AcAlTe2 (P21/m)

AcAlTe2 was built from AcGaTe2 (P21/m) by replacing Ga by Al.

We optimised the atoms and lattice with plane-wave r2SCAN in our DFT code, keeping the symmetry. We then ran the hybrid HSE06 (VASP) and PBEsol+SOC (VASP) on the result. For comparison we relaxed it with PBEsol (our DFT code).

Computing times, on virtual CPUs of a shared Intel Xeon server
Method | k-points | One run
r2SCAN (our DFT code) | 4×5×3 | 1.7 min on 1 CPU
PBEsol (our DFT code) | 4×5×3 | 97 s on 1 CPU
PBEsol+SOC (VASP) | 4×5×3 | not given
TPSS (VASP) | 4×5×3 | not given
PBE0 (VASP) | 2×3×2 | not given
HSE06 (VASP) | 2×3×2 | not given
One run is the wall time to compute the 8-atom cell from scratch, at fixed geometry with those k-points, plus any analysis of its bands, orbitals and charges, which differs between methods.

Property | Method and value
Band gap (eV) | r2SCAN gives 1.18, HSE06 gives 1.36, PBEsol gives 0.75, PBEsol+SOC gives 0.78
Formation energy (eV/atom) | r2SCAN gives −1.172, PBEsol gives −1.007
Volume per atom (Å³) | r2SCAN gives 31.80, PBEsol gives 30.11
Mean static permittivity | r2SCAN gives 32.5
Bulk modulus (GPa) | PBEsol gives 50
Harmonic-mean electron mass (m_e) | r2SCAN gives 0.315, PBEsol gives 0.264
Harmonic-mean hole mass (m_e) | r2SCAN gives 0.32, PBEsol gives 0.27

In r2SCAN the gap is indirect; the valence edge is mainly Te p and Al s. PBE0 typically makes a semiconductor's gap 0.5 eV too wide. The hybrid PBE0 in the program VASP disagrees on the band gap, giving 2.01 eV.

At 0 K, r2SCAN finds no imaginary vibration at the zone centre, though the machine-learned potential PET-OMat-S finds it unstable, with imaginary vibration in a supercell of 32 atoms (down to 33i cm⁻¹).

{"space_group": "P21/m (No. 11)", "abc_angstrom": [6.53, 4.549, 9.136], "angles": [90, 110.36, 90], "sites": [["Al", "2e", 0.2215, 0.75, 0.1916], ["Te", "2e", 0.217, 0.25, 0.9358], ["Te", "2e", 0.2013, 0.25, 0.4124], ["Ac", "2e", 0.6369, 0.25, 0.2896]]}